Crystal record: Ba3Sr2CdO6 (Pmmm)

Ba3Sr2CdO6 was derived from Sr5CdO6 (Pmmm; itself made from SrO by substitution) by replacing 60% of the Sr by Ba in an ordered pattern.

How was it computed?
Structure relaxed by PBEsol in the program VASP. Also run on that structure: the hybrid HSE06@PBE (GPAW) and r2SCAN (VASP). Relaxed separately: the machine-learned potential SevenNet-l3i5.

Computing times, on virtual CPUs of a shared server
Method | k-points | One run
PBEsol (VASP) | 7×5×3 | not given
r2SCAN (VASP) | 7×5×3 | not given
HSE06@PBE (GPAW) | 4×3×2 | 6 min on 4 CPUs
SevenNet-l3i5 | n/a | under 1 s on 1 CPU
One run is the wall time to compute the 12-atom cell from scratch, at fixed geometry with those k-points, plus any analysis of its bands, orbitals and charges, which differs between methods.

A machine-learned potential finds that this structure, once disturbed, distorts and gains at least 38 meV per atom.

Where are the atoms?
data_Ba3Sr2CdO6
_symmetry_space_group_name_H-M 'Pmmm'
_symmetry_Int_Tables_number 47
_cell_length_a 3.737
_cell_length_b 5.276
_cell_length_c 11.123
_cell_angle_alpha 90
_cell_angle_beta 90
_cell_angle_gamma 90
loop_
_atom_site_label
_atom_site_fract_x
_atom_site_fract_y
_atom_site_fract_z
O1 0 0 0.3435
O2 0.5 0.5 0.1684
O3 0 0 0
O4 0.5 0.5 0.5
Ba1 0 0.5 0.3406
Sr1 0.5 0 0.1715
Ba2 0 0.5 0
Cd1 0.5 0 0.5

Ba has 6 O at 2.58 to 2.68 Å; Sr has 6 O at 2.64 to 2.67 Å; Cd has 6 O at 2.55 to 2.64 Å.

What is known of its stability?
At 0 K, SevenNet-l3i5 finds it unstable, with imaginary vibration at the zone centre (down to 197i cm⁻¹).

What does the calculation predict?
Property | Method and value
Band gap (eV) | PBEsol gives 0.85, HSE06@PBE gives 2.25, r2SCAN gives 1.36
Formation energy (eV/atom) | PBEsol gives −2.360, SevenNet-l3i5 gives −2.239
Volume per atom (Å³) | PBEsol gives 18.28, SevenNet-l3i5 gives 19.46
Harmonic-mean electron mass (m_e) | PBEsol gives 0.403

In PBEsol the gap is indirect; the valence edge is mainly O p; the conduction edge is mainly Cd s and O p.